Ta2MoS5Se (Cm)

The starting structure is a calculated one, made by putting other elements into a structure from the Materials Project or the Crystallography Open Database and relaxing it with the learned potential PET-OMat.

Method
The geometry is from r2SCAN+D3(BJ) (our DFT code, 500 eV cutoff) under symmetry constraints. Single-point runs followed with the hybrid HSE06+D3(BJ) (our DFT code). Values from rVV10 (our DFT code) follow a separate relaxation.

Computing times, on virtual CPUs of a shared AMD EPYC server
Method | k-points | One run
r2SCAN+D3(BJ) (our DFT code) | 7×7×5 | 2.1 min on 1 CPU
r2SCAN+D3(BJ) (VASP) | 7×7×5 | not given
rVV10 (our DFT code) | 7×7×5 | 90 s on 1 CPU
MS1 (VASP) | 7×7×5 | not given
r2SCAN+rVV10 (VASP) | 7×7×5 | not given
HSE06+D3(BJ) (our DFT code) | 7×7×5 | 3.5 min on 6 CPUs
One run is the wall time to compute the 9-atom cell from scratch, at fixed geometry with those k-points, plus any analysis of its bands, orbitals and charges, which differs between methods.

The formation energy's elemental references include the S8 molecule. HSE06+D3(BJ) tends to make a metal's bands too wide and its moments too large, so a GGA is often nearer to measurement. The density of states is a broadened average over interpolated bands, and can be 20% or more from the value at the Fermi level itself. The k-mesh alone can make changes of about 3% in the density of states, so its trend here is hardly resolved.

Structure
The crystal is monoclinic (Cm). Its primitive cell in fractional coordinates:
a, b, c = 5.707, 5.707, 6.416 Å; α, β, γ = 98.52°, 98.52°, 119.89°
S 0.2559 0.2559 0.2444
S 0.5846 0.9146 0.2519
S 0.9146 0.5846 0.2519
S 0.4182 0.7479 0.7478
S 0.7479 0.4182 0.7478
Se 0.0827 0.0827 0.7215
Mo 0.507 0.507 0.9992
Ta 0.8315 0.167 0.0005
Ta 0.167 0.8315 0.0005

Properties
Property | r2SCAN+D3(BJ) | HSE06+D3(BJ) | rVV10
Formation energy (eV/atom) | −1.142 | n/a | −1.017
Volume per atom (Å³) | 19.23 | n/a | 19.88
Bulk modulus (GPa) | n/a | n/a | 54
Density of states at E_F (states/eV per atom) | 0.58 | 0.47 | 0.65

It has no band gap in r2SCAN+D3(BJ), and the states at the Fermi level are mainly Ta d and Mo d. It has none in HSE06+D3(BJ) either.

Stability
At 0 K, rVV10 finds no imaginary vibration at the zone centre.